Ag9Al5Cd (R3)

Ag9Al5Cd was built from Ag3Al2 (P-3m1) by replacing 16.7% of the Al by Ga in an ordered pattern, then replacing Ga by Cd.

The geometry is from r2SCAN (our DFT code, 500 eV cutoff) under symmetry constraints. Values from the hybrid HSE06 (our DFT code), PBEsol (our DFT code) and the machine-learned potential PET-OMAD-S follow a separate relaxation.

Computing times, on virtual CPUs of a shared AMD EPYC server
Method | k-points | One run
r2SCAN (our DFT code) | 5×5×5 | 2 min on 1 CPU
r2SCAN (GPAW) | 5×5×5 | not given
PBEsol (our DFT code) | 5×5×5 | 68 s on 1 CPU
r2SCAN+rVV10 (our DFT code) | 5×5×5 | 71 s on 1 CPU
HSE06 (our DFT code) | 5×5×5 | 97 s on 8 CPUs
PET-OMAD-S | n/a | under 1 s on 1 CPU
One run is the wall time to compute the 15-atom cell from scratch, at fixed geometry with those k-points, plus any analysis of its bands, orbitals and charges, which differs between methods.

A machine-learned potential finds that this structure, once disturbed, distorts and gains at least 18 meV per atom. HSE06 tends to make a metal's bands too wide and its moments too large, so a GGA is often nearer to measurement. The density of states is a broadened average over interpolated bands, and can be 20% or more from the value at the Fermi level itself.

data_Ag9Al5Cd
_symmetry_space_group_name_H-M 'R3'
_symmetry_Int_Tables_number 146
_cell_length_a 7.679
_cell_length_b 7.679
_cell_length_c 16.233
_cell_angle_alpha 90
_cell_angle_beta 90
_cell_angle_gamma 120
loop_
_atom_site_label
_atom_site_fract_x
_atom_site_fract_y
_atom_site_fract_z
Cd1 0 0 0.2773
Al1 0 0 0.6171
Al2 0 0 0.9472
Al3 0.0012 0.3351 0.0486
Ag1 0.3335 0.3277 0.0094
Ag2 0 0 0.1107
Ag3 0 0 0.4527
Ag4 0 0 0.7846
Ag5 0.0012 0.3494 0.2122

At 0 K, PET-OMAD-S finds it unstable, with imaginary vibration at the zone centre (down to 34i cm⁻¹). In r2SCAN it is unstable against its elements.

Property | Method and value
Formation energy (eV/atom) | r2SCAN gives 0.032, HSE06 gives 0.021, PBEsol gives 0.000, PET-OMAD-S gives 0.011
Volume per atom (Å³) | r2SCAN gives 18.42, HSE06 gives 18.81, PBEsol gives 18.00, PET-OMAD-S gives 18.00
Density of states within 0.4 eV of E_F (states/eV per atom) | r2SCAN gives 0.29, HSE06 gives 0.26, PBEsol gives 0.31

It has no band gap in r2SCAN. It has none in HSE06 either.